Relaxed structures: Bi2InSbTe3Se3

Sheets with different numbers of (100) layers were taken from layered Bi2InSbTe3Se3, stacked as in the bulk. Indices refer to the conventional cell of the ordered crystal (Cm). Each sheet stands free in vacuum, and its atoms and in-plane lattice relaxed.

Bi2InSbTe3Se3 (Cm), relaxed in PBE+D3(BJ) (VASP):
{"group": "Cm", "cell": {"a": 19.738, "b": 4.201, "c": 7.315, "beta": 99.59}, "sites": [["Bi", "2a", 0.1028, 0.5, 0.1919], ["Bi", "2a", 0.4073, 0, 0.8091], ["In", "2a", 0.3875, 0.5, 0.3264], ["Sb", "2a", 0.0968, 0, 0.707], ["Se", "2a", 0.0061, 0, 0.9845], ["Se", "2a", 0.1759, 0.5, 0.8778], ["Se", "2a", 0.3227, 0.5, 0.6205], ["Te", "2a", 0.1909, 0, 0.4139], ["Te", "2a", 0.3152, 0, 0.1003], ["Te", "2a", 0.4948, 0, 0.4686]]}

A sheet of Bi2InSbTe3Se3 (Cm), 1 layer, relaxed in PBE+D3(BJ) (VASP):
10
Lattice="4.1741 0 0 0 7.2803 0 0 0 20.3058" pbc="T T F"
Te 2.087 5.921 6.486
Se 0 2.192 6.617
In 0 4.529 7.905
Bi 2.087 1.078 8.26
Te 2.087 3.844 9.999
Se 0 0.134 10.232
Sb 0 2.473 11.993
Bi 2.087 6.225 12.12
Se 2.087 1.47 13.531
Te 0 4.895 13.855

A sheet of Bi2InSbTe3Se3 (Cm), 2 layers, relaxed in PBE+D3(BJ) (VASP):
20
Lattice="4.1853 0 0 0 7.2962 0 0 0 30.008" pbc="T T F"
Te 2.093 5.954 6.464
Se 0 2.24 6.581
In 0 4.571 7.89
Bi 2.093 1.113 8.209
Te 2.093 3.856 9.976
Se 0 0.146 10.166
Sb 0 2.467 11.951
Bi 2.093 6.252 12.056
Se 2.093 1.471 13.503
Te 0 4.912 13.781
Te 0 0.305 16.222
Se 2.093 3.814 16.382
In 2.093 6.182 17.628
Bi 0 2.721 18.04
Te 0 5.516 19.726
Se 2.093 1.782 19.989
Sb 2.093 4.127 21.727
Bi 0 0.583 21.871
Se 0 3.13 23.256
Te 2.093 6.554 23.599
